Relaxed structures: Sc2GeTe4

In Sc2GeTe4, every Sc atom was replaced by Ga or Bi. Each began in the structure of Sc2GeTe4, and the atoms and the lattice relaxed within its symmetry.

Ga2GeTe4 (I-4m2), unstable to distortion according to a learned potential, relaxed in r2SCAN (VASP):
{"group": "I-4m2", "cell": {"a": 5.821, "c": 11.339}, "sites": [["Ga", "2b", 0, 0, 0.5], ["Ga", "2d", 0, 0.5, 0.75], ["Ge", "2a", 0, 0, 0], ["Te", "4e", 0, 0, 0.2536], ["Te", "4f", 0, 0.5, 0.5071]]}

Ga2GeTe4 (I-4m2), held on the lattice of Sc2GeTe4, relaxed in r2SCAN (VASP):
{"group": "I-4m2", "cell": {"a": 5.911, "c": 11.709}, "sites": [["Ga", "2b", 0, 0, 0.5], ["Ga", "2d", 0, 0.5, 0.75], ["Ge", "2a", 0, 0, 0], ["Te", "4e", 0, 0, 0.2546], ["Te", "4f", 0, 0.5, 0.5136]]}

Ga2GeTe4 (I-4m2), held on the lattice of Sc2GeTe4, relaxed in PBEsol (VASP):
{"group": "I-4m2", "cell": {"a": 5.827, "c": 11.532}, "sites": [["Ga", "2b", 0, 0, 0.5], ["Ga", "2d", 0, 0.5, 0.75], ["Ge", "2a", 0, 0, 0], ["Te", "4e", 0, 0, 0.2534], ["Te", "4f", 0, 0.5, 0.5095]]}
